Relaxed structures: ZrO2

Films of ZrO2 with (100) faces were cut to different thicknesses. Each has the bulk's composition, and bare surfaces. The in-plane lattice was held at the bulk's, and all atoms relaxed.

ZrO2 (P42/nmc), relaxed in LDA (GPAW):
{"group": "P4_2/nmc", "origin": 2, "cell": {"a": 3.543, "c": 5.105}, "sites": [["O", "4d", 0.25, 0.25, 0.0467], ["Zr", "2b", 0.25, 0.75, 0.75]]}

The (100) surface of ZrO2 (P42/nmc), 3.6 Å film, relaxed in LDA (GPAW):
6
Lattice="3.5434 0 0 0 5.0974 0 0 0 14.7776" pbc="T T F"
O 1.772 1.196 6.462
O 1.772 3.902 6.462
Zr 0 0 6.904
Zr 1.772 2.549 7.873
O 0 1.353 8.316
O 0 3.744 8.316

The (100) surface of ZrO2 (P42/nmc), 5.3 Å film, relaxed in LDA (GPAW):
9
Lattice="3.5434 0 0 0 5.0974 0 0 0 16.5552" pbc="T T F"
O 1.772 1.059 6.429
O 1.772 3.724 6.563
Zr 0 0.003 6.669
O 0 1.329 8.278
Zr 1.772 2.616 8.278
O 0 3.891 8.278
Zr 0 0.003 9.886
O 1.772 3.724 9.992
O 1.772 1.059 10.126

The (100) surface of ZrO2 (P42/nmc), 7.1 Å film, relaxed in LDA (GPAW):
12
Lattice="3.5434 0 0 0 5.0974 0 0 0 18.3329" pbc="T T F"
O 1.772 1.632 6.367
O 1.772 4.339 6.425
Zr 0 0.501 6.765
Zr 1.772 3 7.872
O 0 1.885 8.162
O 0 4.342 8.312
O 1.772 3.304 10.021
O 1.772 0.664 10.171
Zr 0 4.646 10.461
Zr 1.772 2.048 11.568
O 0 3.308 11.908
O 0 0.917 11.966

The (100) surface of ZrO2 (P42/nmc), 8.9 Å film, relaxed in LDA (GPAW):
15
Lattice="3.5434 0 0 0 5.0974 0 0 0 20.1105" pbc="T T F"
O 1.772 1.193 6.456
O 1.772 3.86 6.506
Zr 0 0.075 6.732
Zr 1.772 2.59 8.085
O 0 1.401 8.266
O 0 3.928 8.277
O 1.772 0.808 10.055
O 1.772 3.369 10.055
Zr 0 4.979 10.055
O 0 1.401 11.845
O 0 3.928 11.834
Zr 1.772 2.59 12.026
Zr 0 0.075 13.379
O 1.772 3.86 13.604
O 1.772 1.193 13.655
